Relaxed structures: GaP

In GaP, one Ga atom in 16 was replaced by Mg, Si or Cd. All runs used one cell of 32 atoms, in which the atoms and the lattice relaxed.

Mg substituting for Ga in GaP (F-43m), 1 in 16, relaxed in PBE (VASP):
{"group": "I-43m", "cell": {"a": 11.044}, "sites": [["Ga", "6b", 0, 0, 0.5], ["Ga", "24g", 0.0021, 0.251, 0.251], ["Mg", "2a", 0, 0, 0], ["P", "8c", 0.1301, 0.1301, 0.1301], ["P", "24g", 0.1238, 0.1238, 0.6257]]}

Cd substituting for Ga in GaP (F-43m), 1 in 16, relaxed in PBE (VASP):
{"group": "I-43m", "cell": {"a": 11.054}, "sites": [["Cd", "2a", 0, 0, 0], ["Ga", "6b", 0, 0, 0.5], ["Ga", "24g", 0.0017, 0.2514, 0.2514], ["P", "8c", 0.1316, 0.1316, 0.1316], ["P", "24g", 0.1236, 0.1236, 0.6258]]}
